Relaxed structures: Ba2Ag6In

In Ba2Ag6In, every Ag atom was replaced by Li, Mg or Cu. Each began in the structure of Ba2Ag6In, and the atoms and the lattice relaxed within its symmetry.

Ba2Ag6In (P-3m1), relaxed in WC (GPAW):
{"group": "P-3m1", "cell": {"a": 6.3, "c": 6.267}, "sites": [["Ag", "6i", 0.1807, 0.3615, 0.6596], ["Ba", "2d", "1/3", "2/3", 0.1519], ["In", "1a", 0, 0, 0]]}

Ba2Ag6In (P-3m1), relaxed in r2SCAN+D4+SOC (our DFT code):
{"group": "P-3m1", "cell": {"a": 6.364, "c": 6.3}, "sites": [["Ag", "6i", 0.1813, 0.3625, 0.6593], ["Ba", "2d", "1/3", "2/3", 0.1513], ["In", "1a", 0, 0, 0]]}

Ba2Ag6In (P-3m1), relaxed in TM (VASP):
{"group": "P-3m1", "cell": {"a": 6.261, "c": 6.354}, "sites": [["Ag", "6i", 0.1791, 0.3581, 0.6594], ["Ba", "2d", "1/3", "2/3", 0.1503], ["In", "1a", 0, 0, 0]]}

Ba2Ag6In (P-3m1), relaxed in HISS (our DFT code):
{"group": "P-3m1", "cell": {"a": 6.45, "c": 6.414}, "sites": [["Ag", "6i", 0.18, 0.36, 0.6611], ["Ba", "2d", "1/3", "2/3", 0.1512], ["In", "1a", 0, 0, 0]]}

Ba2Li6In (P-3m1), relaxed in PBEsol (VASP):
{"group": "P-3m1", "cell": {"a": 6.32, "c": 7.205}, "sites": [["Ba", "2d", "1/3", "2/3", 0.1271], ["In", "1a", 0, 0, 0], ["Li", "6i", 0.1651, 0.3303, 0.6619]]}

Ba2Li6In (P-3m1), relaxed in WC (GPAW):
{"group": "P-3m1", "cell": {"a": 6.359, "c": 7.208}, "sites": [["Ba", "2d", "1/3", "2/3", 0.1269], ["In", "1a", 0, 0, 0], ["Li", "6i", 0.1655, 0.3309, 0.6627]]}

Ba2Li6In (P-3m1), relaxed in r2SCAN+D4+SOC (our DFT code):
{"group": "P-3m1", "cell": {"a": 6.446, "c": 7.284}, "sites": [["Ba", "2d", "1/3", "2/3", 0.1327], ["In", "1a", 0, 0, 0], ["Li", "6i", 0.1632, 0.3263, 0.6636]]}

Ba2Li6In (P-3m1), relaxed in HISS (our DFT code):
{"group": "P-3m1", "cell": {"a": 6.479, "c": 7.315}, "sites": [["Ba", "2d", "1/3", "2/3", 0.1331], ["In", "1a", 0, 0, 0], ["Li", "6i", 0.1626, 0.3253, 0.6638]]}

Ba2Li6In (P-3m1), relaxed in HSE06 (our DFT code):
{"group": "P-3m1", "cell": {"a": 6.461, "c": 7.286}, "sites": [["Ba", "2d", "1/3", "2/3", 0.1332], ["In", "1a", 0, 0, 0], ["Li", "6i", 0.1628, 0.3255, 0.6632]]}

Ba2Mg6In (P-3m1), unstable to distortion according to a learned potential, relaxed in PBEsol (VASP):
{"group": "P-3m1", "cell": {"a": 6.517, "c": 7.198}, "sites": [["Ba", "2d", "1/3", "2/3", 0.1257], ["In", "1a", 0, 0, 0], ["Mg", "6i", 0.1707, 0.3414, 0.6615]]}

Ba2Mg6In (P-3m1), unstable to distortion according to a learned potential, relaxed in WC (GPAW):
{"group": "P-3m1", "cell": {"a": 6.526, "c": 7.191}, "sites": [["Ba", "2d", "1/3", "2/3", 0.1261], ["In", "1a", 0, 0, 0], ["Mg", "6i", 0.1707, 0.3414, 0.6617]]}

Ba2Mg6In (P-3m1), unstable to distortion according to a learned potential, relaxed in r2SCAN+D4+SOC (our DFT code):
{"group": "P-3m1", "cell": {"a": 6.557, "c": 7.291}, "sites": [["Ba", "2d", "1/3", "2/3", 0.1251], ["In", "1a", 0, 0, 0], ["Mg", "6i", 0.1702, 0.3404, 0.6593]]}

Ba2Mg6In (P-3m1), unstable to distortion according to a learned potential, relaxed in HISS (our DFT code):
{"group": "P-3m1", "cell": {"a": 6.619, "c": 7.287}, "sites": [["Ba", "2d", "1/3", "2/3", 0.1296], ["In", "1a", 0, 0, 0], ["Mg", "6i", 0.1706, 0.3412, 0.6607]]}

Ba2Mg6In (P-3m1), unstable to distortion according to a learned potential, relaxed in HSE06 (our DFT code):
{"group": "P-3m1", "cell": {"a": 6.616, "c": 7.282}, "sites": [["Ba", "2d", "1/3", "2/3", 0.1296], ["In", "1a", 0, 0, 0], ["Mg", "6i", 0.1708, 0.3417, 0.6602]]}

Ba2Cu6In (P-3m1), unstable to distortion according to a learned potential, relaxed in PBEsol (VASP):
{"group": "P-3m1", "cell": {"a": 5.882, "c": 5.864}, "sites": [["Ba", "2d", "1/3", "2/3", 0.1473], ["Cu", "6i", 0.1877, 0.3753, 0.6365], ["In", "1a", 0, 0, 0]]}

Ba2Cu6In (P-3m1), unstable to distortion according to a learned potential, relaxed in WC (GPAW):
{"group": "P-3m1", "cell": {"a": 5.915, "c": 5.87}, "sites": [["Ba", "2d", "1/3", "2/3", 0.1466], ["Cu", "6i", 0.1878, 0.3755, 0.6363], ["In", "1a", 0, 0, 0]]}

Ba2Cu6In (P-3m1), unstable to distortion according to a learned potential, relaxed in r2SCAN+D4+SOC (our DFT code):
{"group": "P-3m1", "cell": {"a": 5.948, "c": 5.885}, "sites": [["Ba", "2d", "1/3", "2/3", 0.1447], ["Cu", "6i", 0.1889, 0.3779, 0.6332], ["In", "1a", 0, 0, 0]]}

Ba2Cu6In (P-3m1), unstable to distortion according to a learned potential, relaxed in TM (VASP):
{"group": "P-3m1", "cell": {"a": 5.861, "c": 5.887}, "sites": [["Ba", "2d", "1/3", "2/3", 0.1458], ["Cu", "6i", 0.1867, 0.3733, 0.6356], ["In", "1a", 0, 0, 0]]}

Ba2Cu6In (P-3m1), unstable to distortion according to a learned potential, relaxed in HISS (our DFT code):
{"group": "P-3m1", "cell": {"a": 6.099, "c": 5.943}, "sites": [["Ba", "2d", "1/3", "2/3", 0.1457], ["Cu", "6i", 0.1869, 0.3737, 0.6404], ["In", "1a", 0, 0, 0]]}

Ba2Cu6In (P-3m1), unstable to distortion according to a learned potential, relaxed in HSE06 (our DFT code):
{"group": "P-3m1", "cell": {"a": 6.091, "c": 5.945}, "sites": [["Ba", "2d", "1/3", "2/3", 0.1465], ["Cu", "6i", 0.1875, 0.375, 0.6391], ["In", "1a", 0, 0, 0]]}

Ba2Cu6In (P-3m1), held on the lattice of Ba2Ag6In, relaxed in r2SCAN (VASP):
{"group": "P-3m1", "cell": {"a": 6.406, "c": 6.32}, "sites": [["Ba", "2d", "1/3", "2/3", 0.1484], ["Cu", "6i", 0.1999, 0.3999, 0.6083], ["In", "1a", 0, 0, 0]]}

Ba2Cu6In (P-3m1), held on the lattice of Ba2Ag6In, relaxed in PBEsol (VASP):
{"group": "P-3m1", "cell": {"a": 6.275, "c": 6.268}, "sites": [["Ba", "2d", "1/3", "2/3", 0.1539], ["Cu", "6i", 0.1972, 0.3944, 0.6155], ["In", "1a", 0, 0, 0]]}

Ba2Cu6In (P-3m1), held on the lattice of Ba2Ag6In, relaxed in WC (GPAW):
{"group": "P-3m1", "cell": {"a": 6.3, "c": 6.267}, "sites": [["Ba", "2d", "1/3", "2/3", 0.1523], ["Cu", "6i", 0.1971, 0.3942, 0.6159], ["In", "1a", 0, 0, 0]]}

Ba2Cu6In (P-3m1), held on the lattice of Ba2Ag6In, relaxed in r2SCAN+D4+SOC (our DFT code):
{"group": "P-3m1", "cell": {"a": 6.364, "c": 6.3}, "sites": [["Ba", "2d", "1/3", "2/3", 0.1486], ["Cu", "6i", 0.1993, 0.3987, 0.6105], ["In", "1a", 0, 0, 0]]}

Ba2Cu6In (P-3m1), held on the lattice of Ba2Ag6In, relaxed in HISS (our DFT code):
{"group": "P-3m1", "cell": {"a": 6.45, "c": 6.414}, "sites": [["Ba", "2d", "1/3", "2/3", 0.1536], ["Cu", "6i", 0.1959, 0.3918, 0.6259], ["In", "1a", 0, 0, 0]]}

Ba2Cu6In (P-3m1), held on the lattice of Ba2Ag6In, relaxed in HSE06 (our DFT code):
{"group": "P-3m1", "cell": {"a": 6.461, "c": 6.39}, "sites": [["Ba", "2d", "1/3", "2/3", 0.1541], ["Cu", "6i", 0.1965, 0.393, 0.6242], ["In", "1a", 0, 0, 0]]}
